Relaxed structures: Mg4ZrTiO8

One point defect at a time was put into Mg4ZrTiO8: Mg vacancy (4-fold site); Mg vacancy (6-fold site). The perfect cell has 28 atoms. Its lattice was held, and the atoms relaxed.

A neutral Mg vacancy (4-fold site) in Mg4ZrTiO8 (C2/m), 28-atom cell, spin-polarized, relaxed in PBEsol (VASP):
27
Lattice="0 -5.991 0 -5.2853 2.9955 0.0383 -3.4564 0 -9.9145" pbc="T T T"
Zr -8.676 0 -9.791
O -6.93 0 -8.918
O -4.435 -4.354 -8.642
O -6.892 -2.995 -8.64
O -4.435 -1.637 -8.642
Mg -3.529 0 -7.933
Ti -5.412 -2.995 -7.531
O -3.904 -2.995 -6.186
O -5.942 -1.706 -6.198
O -5.942 1.706 -6.198
O -3.456 0 -5.993
Zr -6.994 -2.995 -4.898
Mg -4.373 -1.467 -4.87
Mg -4.373 1.467 -4.87
O -5.256 -2.995 -3.811
O -2.665 -4.62 -3.674
O -2.665 -1.371 -3.674
O -5.052 0 -3.616
Mg -1.674 -2.995 -3.023
Ti -3.503 0 -2.433
Mg -5.298 -2.995 -1.873
O -4.318 -1.362 -1.263
O -1.923 0 -1.325
O -4.318 1.362 -1.263
O -1.711 -2.995 -1.068
Mg -2.606 -4.5 -0.039
Mg -2.606 -1.491 -0.039

A neutral Mg vacancy (6-fold site) in Mg4ZrTiO8 (C2/m), 28-atom cell, spin-polarized, relaxed in PBEsol (VASP):
27
Lattice="0 -5.991 0 -5.2853 2.9955 0.0383 -3.4564 0 -9.9145" pbc="T T T"
O -7.077 0.278 -8.683
O -4.37 -4.373 -8.622
O -4.477 -1.715 -8.602
O -6.899 -3.291 -8.458
Mg -3.54 -0.071 -7.953
Ti -5.186 -2.985 -7.416
Mg -7.054 0.027 -6.772
O -3.694 -3.007 -6.226
O -6.078 -1.639 -6.237
O -6.043 1.603 -6.128
O -3.492 -0.033 -6.014
Zr -1.728 0 -4.957
Mg -4.371 -1.498 -4.938
Mg -4.371 1.498 -4.938
O -5.249 -2.963 -3.863
O -2.699 -4.598 -3.749
O -5.048 0.012 -3.65
O -2.664 -1.357 -3.639
Mg -1.688 -3.023 -3.104
Ti -3.555 -0.01 -2.46
Mg -5.201 -2.924 -1.923
O -1.842 0.296 -1.419
O -4.265 -1.281 -1.274
O -4.371 1.377 -1.254
O -1.664 -3.273 -1.193
Zr 0 -2.995 0
Mg -2.643 1.498 0.019
